Relaxed structures: Ir4Sb4TeSe3

In Ir4Sb4TeSe3, a fraction x of the Ir atoms was replaced by Co. Every composition used one cell of 12 atoms with 4 of these sites, and the atoms and the lattice relaxed.

Ir4Sb4TeSe3 (R3), relaxed in SOGGA (VASP):
{"group": "R3", "cell": {"a": 8.836, "c": 10.663}, "sites": [["Ir", "3a", 0, 0, 0.9939], ["Ir", "9b", 0.1607, 0.3337, 0.3347], ["Sb", "3a", 0, 0, 0.633], ["Sb", "9b", 0.0829, 0.6679, 0.7905], ["Se", "9b", 0.0048, 0.2529, 0.8741], ["Te", "3a", 0, 0, 0.3755]]}

CoIr3Sb4TeSe3 (R3), relaxed in PBEsol (our DFT code):
{"group": "R3", "cell": {"a": 8.809, "c": 10.626}, "sites": [["Co", "3a", 0, 0, 0.9922], ["Ir", "9b", 0.1611, 0.3336, 0.3346], ["Sb", "3a", 0, 0, 0.6327], ["Sb", "9b", 0.0882, 0.6677, 0.7874], ["Se", "9b", 0.0042, 0.2471, 0.8775], ["Te", "3a", 0, 0, 0.3763]]}

CoIr3Sb4TeSe3 (R3), relaxed in r2SCAN (our DFT code):
{"group": "R3", "cell": {"a": 8.873, "c": 10.75}, "sites": [["Co", "3a", 0, 0, 0.9946], ["Ir", "9b", 0.164, 0.334, 0.334], ["Sb", "3a", 0, 0, 0.6307], ["Sb", "9b", 0.088, 0.6697, 0.7889], ["Se", "9b", 0.0053, 0.249, 0.8764], ["Te", "3a", 0, 0, 0.3768]]}

Co2Ir2Sb4TeSe3 (P1), relaxed in PBEsol (our DFT code):
12
Lattice="6.1245 -0.0191 -0.0163 -0.0192 6.125 -0.0342 -0.0164 -0.0342 6.1172" pbc="T T T"
Ir 3.021 3.104 -0.021
Sb 5.358 2.299 0.781
Se 3.766 5.382 0.77
Te 2.234 2.229 2.317
Sb 0.769 5.292 2.293
Co 3.12 -0.013 3.006
Co -0.006 3.008 3.108
Se 5.315 0.76 3.753
Sb 3.902 3.895 3.798
Sb 2.305 0.692 5.28
Se 0.702 3.752 5.287
Ir 6.048 6.029 6.028

Co2Ir2Sb4TeSe3 (P1), relaxed in r2SCAN (our DFT code):
12
Lattice="6.1852 -0.0104 -0.0102 -0.0105 6.184 -0.027 -0.0104 -0.027 6.1816" pbc="T T T"
Ir 3.069 3.12 -0.019
Sb 5.423 2.335 0.778
Se 3.808 5.44 0.773
Te 2.273 2.271 2.348
Sb 0.771 5.366 2.326
Co 3.136 -0.012 3.055
Co -0.004 3.055 3.127
Se 5.386 0.764 3.796
Sb 3.93 3.923 3.843
Sb 2.339 0.706 5.358
Se 0.718 3.794 5.362
Ir 6.139 6.117 6.12

Co2Ir2Sb4TeSe3 (P1), relaxed in SOGGA (VASP):
12
Lattice="6.0942 -0.0202 -0.0169 -0.0203 6.0949 -0.0354 -0.017 -0.0354 6.0863" pbc="T T T"
Ir 3.001 3.093 -0.02
Sb 5.329 2.286 0.78
Se 3.748 5.355 0.769
Te 2.218 2.212 2.304
Sb 0.768 5.26 2.28
Co 3.108 -0.012 2.986
Co -0.005 2.988 3.096
Se 5.285 0.759 3.734
Sb 3.887 3.88 3.779
Sb 2.292 0.688 5.248
Se 0.698 3.733 5.256
Ir 6.013 5.994 5.992

Co3IrSb4TeSe3 (R3), relaxed in PBEsol (our DFT code):
{"group": "R3", "cell": {"a": 8.6, "c": 10.405}, "sites": [["Co", "9b", 0.0001, 0.4906, 0.0021], ["Ir", "3a", 0, 0, 0.9927], ["Sb", "3a", 0, 0, 0.6383], ["Sb", "9b", 0.0034, 0.7443, 0.1257], ["Se", "9b", 0.0767, 0.4081, 0.5386], ["Te", "3a", 0, 0, 0.3696]]}

Co3IrSb4TeSe3 (R3), relaxed in r2SCAN (our DFT code):
{"group": "R3", "cell": {"a": 8.686, "c": 10.55}, "sites": [["Co", "9b", 0.16, 0.3337, 0.3349], ["Ir", "3a", 0, 0, 0.9951], ["Sb", "3a", 0, 0, 0.6356], ["Sb", "9b", 0.0007, 0.7443, 0.126], ["Se", "9b", 0.0002, 0.2566, 0.8717], ["Te", "3a", 0, 0, 0.3716]]}

Co4Sb4TeSe3 (R3), relaxed in PBEsol (our DFT code):
{"group": "R3", "cell": {"a": 8.511, "c": 10.324}, "sites": [["Co", "3a", 0, 0, 0.9899], ["Co", "9b", 0.0003, 0.4901, 0.0025], ["Sb", "3a", 0, 0, 0.6384], ["Sb", "9b", 0.0044, 0.7509, 0.1222], ["Se", "9b", 0.0839, 0.414, 0.5425], ["Te", "3a", 0, 0, 0.3702]]}

Co4Sb4TeSe3 (R3), relaxed in r2SCAN (our DFT code):
{"group": "R3", "cell": {"a": 8.606, "c": 10.48}, "sites": [["Co", "3a", 0, 0, 0.9924], ["Co", "9b", 0.1595, 0.3336, 0.3352], ["Sb", "3a", 0, 0, 0.6355], ["Sb", "9b", 0.0015, 0.7494, 0.1232], ["Se", "9b", 0.0825, 0.4153, 0.5417], ["Te", "3a", 0, 0, 0.3719]]}
